Relaxed structures: TiSn3S7Se

One point defect at a time was put into TiSn3S7Se: Sn vacancy (next to 6 S); Se-on-Sn antisite (next to 6 S); S interstitial. The perfect cell has 24 atoms. Its lattice was held, and the atoms relaxed.

TiSn3S7Se (Cm), relaxed in r2SCAN (VASP):
{"group": "Cm", "cell": {"a": 12.557, "b": 7.452, "c": 7.242, "beta": 124.29}, "sites": [["S", "2a", 0.3739, 0.5, 0.1293], ["S", "2a", 0.3789, 0, 0.6248], ["S", "2a", 0.3794, 0, 0.1348], ["S", "4b", 0.1242, 0.2652, 0.6086], ["S", "4b", 0.128, 0.2647, 0.1346], ["Se", "2a", 0.37, 0.5, 0.639], ["Sn", "2a", 0.1275, 0.5, 0.8708], ["Sn", "4b", 0.3785, 0.2532, 0.3843], ["Ti", "2a", 0.109, 0.5, 0.3463]]}

TiSn3S7Se (Cm), relaxed in PBEsol (VASP):
{"group": "Cm", "cell": {"a": 12.406, "b": 7.412, "c": 7.156, "beta": 124.09}, "sites": [["S", "2a", 0.3767, 0, 0.1303], ["S", "2a", 0.3767, 0.5, 0.1295], ["S", "2a", 0.3782, 0, 0.6289], ["S", "4b", 0.1267, 0.2646, 0.6069], ["S", "4b", 0.1269, 0.2625, 0.1343], ["Se", "2a", 0.3683, 0.5, 0.6446], ["Sn", "2a", 0.1287, 0.5, 0.8704], ["Sn", "4b", 0.3799, 0.2545, 0.3885], ["Ti", "2a", 0.1044, 0.5, 0.3368]]}

A neutral Sn vacancy (next to 6 S) in TiSn3S7Se (Cm), 24-atom cell, relaxed in r2SCAN (VASP):
23
Lattice="-2.1451 -3.726 -6.0022 -2.1451 3.726 -6.0022 10.4112 -3.726 -5.8911" pbc="T T T"
S 5.163 -1.833 -14.18
S -0.029 0 -11.372
S 3.031 -1.827 -11.157
S 6.154 0 -11.16
S 6.252 -3.726 -10.964
Ti 1.934 0 -10.106
Sn -1.135 -1.865 -9.76
Sn 5.154 -5.582 -9.649
Sn 5.154 -1.87 -9.649
Ti 8.281 -3.726 -9.324
S -2.594 0 -9.066
S 7.308 -1.893 -8.178
S 0.856 -1.027 -8.165
Se 4.004 0 -8.208
S 0.856 1.027 -8.165
S 4.164 -3.726 -8.139
Sn 6.247 -3.726 -6.665
S -1.025 -1.027 -5.346
S -1.025 1.027 -5.346
S 5.176 -1.899 -5.155
S 2.435 0 -4.569
Sn 1.01 -1.861 -3.758
Se -0.048 0 -2.013

A neutral Sn vacancy (next to 6 S) in TiSn3S7Se (Cm), 24-atom cell, relaxed in PBEsol (VASP):
23
Lattice="-2.1293 -3.706 -5.949 -2.1293 3.706 -5.949 10.2762 -3.706 -5.8181" pbc="T T T"
S 5.113 -1.849 -14.044
S -0.057 0 -11.289
S 6.094 0 -11.058
S 2.95 -1.84 -11.047
S 6.188 -3.706 -10.858
Ti 1.886 0 -10.025
Sn -1.143 -1.853 -9.669
Sn 5.078 -5.552 -9.547
Sn 5.078 -1.86 -9.547
Ti 8.179 -3.706 -9.213
S -2.633 0 -8.985
S 7.242 -1.857 -8.095
S 0.835 -1.027 -8.074
Se 3.904 0 -8.111
S 0.835 1.027 -8.074
S 4.078 -3.706 -8.035
Sn 6.169 -3.706 -6.594
S -1.021 -1.027 -5.316
S -1.021 1.027 -5.316
S 5.079 -1.866 -5.098
S 2.443 0 -4.508
Sn 0.986 -1.853 -3.72
Se -0.06 0 -1.96

A neutral Se-on-Sn antisite (next to 6 S) in TiSn3S7Se (Cm), 24-atom cell, relaxed in r2SCAN (VASP):
24
Lattice="-2.1451 -3.726 -6.0022 -2.1451 3.726 -6.0022 10.4112 -3.726 -5.8911" pbc="T T T"
S 5.17 -1.743 -14.254
S 6.176 -3.726 -11.105
S 3.029 -1.753 -11.111
S -0.08 0 -11.145
S 6.151 0 -11.131
Ti 8.219 -3.726 -9.854
Ti 1.957 0 -9.844
Sn -1.142 -1.893 -9.724
Sn 5.164 -5.607 -9.613
Sn 5.164 -1.845 -9.613
S 7.315 -1.983 -8.252
S 1.016 -1.687 -8.258
S 1.016 1.687 -8.258
S 4.152 -3.726 -8.183
S -2.093 0 -8.241
Se 4.014 0 -8.097
Se -0.018 0 -6.828
Sn 6.268 -3.726 -6.696
S -1.118 -1.725 -5.218
S 2.037 0 -5.197
S -1.118 1.725 -5.218
S 5.174 -1.973 -5.109
Sn 1.003 -1.833 -3.722
Se -0.125 0 -2.183

A neutral Se-on-Sn antisite (next to 6 S) in TiSn3S7Se (Cm), 24-atom cell, relaxed in PBEsol (VASP):
24
Lattice="-2.1293 -3.706 -5.949 -2.1293 3.706 -5.949 10.2762 -3.706 -5.8181" pbc="T T T"
S 5.126 -1.743 -14.129
S -0.113 0 -11.069
S 6.062 -3.706 -11.024
S 2.957 -1.752 -11.005
S 6.097 0 -11.025
Ti 8.059 -3.706 -9.782
Ti 1.875 0 -9.78
Sn -1.127 -1.885 -9.592
Sn 5.081 -5.588 -9.5
Sn 5.081 -1.824 -9.5
S 7.256 -1.963 -8.18
S 1.036 -1.682 -8.177
S 1.036 1.682 -8.177
S 4.067 -3.706 -8.082
S -2.108 0 -8.144
Se 3.925 0 -7.981
Se -0.019 0 -6.714
Sn 6.192 -3.706 -6.624
S -1.112 -1.702 -5.194
S 2.021 0 -5.167
S -1.112 1.702 -5.194
S 5.086 -1.954 -5.056
Sn 1.003 -1.821 -3.643
Se -0.171 0 -2.137

A neutral S interstitial in TiSn3S7Se (Cm), 24-atom cell, relaxed in r2SCAN (VASP):
25
Lattice="-2.1451 -3.726 -6.0022 -2.1451 3.726 -6.0022 10.4112 -3.726 -5.8911" pbc="T T T"
S 5.097 -1.712 -14.285
S 6.449 -4.73 -11.462
S 6.448 -2.723 -11.462
S -0.073 0 -11.161
S 3.021 -1.734 -11.108
S 6.122 0 -11.007
Ti 8.106 -3.726 -9.95
Ti 1.831 0.001 -9.865
Sn -1.135 -1.914 -9.64
Sn 5.027 -5.685 -9.486
Sn 5.026 -1.768 -9.486
S 7.241 -2.015 -8.283
S 1.029 -1.769 -8.309
S 1.029 1.77 -8.308
S 4.118 -3.726 -8.195
S -2.063 0 -8.207
Se 3.888 0 -7.959
Sn 6.286 -3.726 -6.651
Sn 0.051 0 -6.714
S -0.989 -1.791 -5.178
S 2.08 0 -5.151
S -0.989 1.791 -5.178
S 5.167 -1.991 -5.105
Sn 1.01 -1.812 -3.638
Se -0.269 0 -2.194

A neutral S interstitial in TiSn3S7Se (Cm), 24-atom cell, relaxed in PBEsol (VASP):
25
Lattice="-2.1293 -3.706 -5.949 -2.1293 3.706 -5.949 10.2762 -3.706 -5.8181" pbc="T T T"
S 5.05 -1.706 -14.166
S 6.354 -4.72 -11.381
S 6.354 -2.692 -11.381
S -0.096 0 -11.084
S 2.959 -1.738 -10.999
S 6.082 0 -10.896
Ti 7.98 -3.706 -9.876
Ti 1.778 0 -9.794
Sn -1.142 -1.91 -9.531
Sn 4.944 -5.655 -9.37
Sn 4.944 -1.758 -9.37
S 7.179 -2 -8.217
S 1.035 -1.77 -8.234
S 1.035 1.77 -8.234
S 4.029 -3.706 -8.067
S -2.077 0 -8.103
Se 3.79 0 -7.836
Sn 6.222 -3.706 -6.577
Sn 0.049 0 -6.645
S -1.007 -1.799 -5.128
S 2.082 0 -5.1
S -1.007 1.799 -5.128
S 5.088 -1.968 -5.05
Sn 0.987 -1.796 -3.582
Se -0.329 0 -2.147
